Au4Cu4Ge (I4/mmm)

The starting structure is a calculated one from the Alexandria database (agm003596287).

How was it computed?
We optimised the atoms and lattice with plane-wave r2SCAN in our DFT code, keeping the symmetry. We then ran the hybrid HISS (our DFT code) on the result. For comparison we relaxed it with PBEsol (our DFT code) and the machine-learned potential PET-MAD-S 1.6.

Computing times, on virtual CPUs of a shared Intel Xeon server
Method | k-points | One run
r2SCAN (our DFT code) | 9×9×9 | 2.8 min on 1 CPU
r2SCAN (GPAW) | 9×9×9 | not given
PBEsol (our DFT code) | 9×9×9 | 2.1 min on 1 CPU
r2SCAN+SOC (our DFT code) | 9×9×9 | 3.4 min on 2 CPUs
HSE06 (our DFT code) | 9×9×9 | 80 s on 16 CPUs
HISS (our DFT code) | 9×9×9 | 1.8 min on 16 CPUs
PET-MAD-S 1.6 | n/a | under 1 s on 1 CPU
One run is the wall time to compute the 9-atom cell from scratch, at fixed geometry with those k-points, plus any analysis of its bands, orbitals and charges, which differs between methods.

HISS tends to make a metal's bands too wide and its moments too large, so a GGA is often nearer to measurement. HISS is a doubly range-separated hybrid on PBE, with exact exchange only at middle range. The density of states is a broadened average over interpolated bands, and can be 20% or more from the value at the Fermi level itself.

Where are the atoms?
data_Au4Cu4Ge
_symmetry_space_group_name_H-M 'I4/mmm'
_symmetry_Int_Tables_number 139
_cell_length_a 8.436
_cell_length_b 8.436
_cell_length_c 3.788
_cell_angle_alpha 90
_cell_angle_beta 90
_cell_angle_gamma 90
loop_
_atom_site_label
_atom_site_fract_x
_atom_site_fract_y
_atom_site_fract_z
Cu1 0 0.3511 0
Ge1 0 0 0
Au1 0.332 0.332 0

What is known of its stability?
At 0 K, PBEsol finds no imaginary vibration at the zone centre, though PET-MAD-S 1.6 finds it unstable, with imaginary vibration at the zone centre (down to 27i cm⁻¹). In r2SCAN it is unstable against its elements.

What does the calculation predict?
Property | r2SCAN | PBEsol | PET-MAD-S 1.6 | HISS
Formation energy (eV/atom) | 0.059 | 0.023 | 0.066 | n/a
Volume per atom (Å³) | 14.97 | 14.64 | 15.03 | n/a
Bulk modulus (GPa) | n/a | 153 | 125 | n/a
Density of states at E_F (states/eV per atom) | 0.29 | 0.31 | n/a | 0.22
Highest phonon at Γ (cm⁻¹) | n/a | 187 | 184 | n/a

It has no band gap in r2SCAN. It has none in HSE06 or HISS either.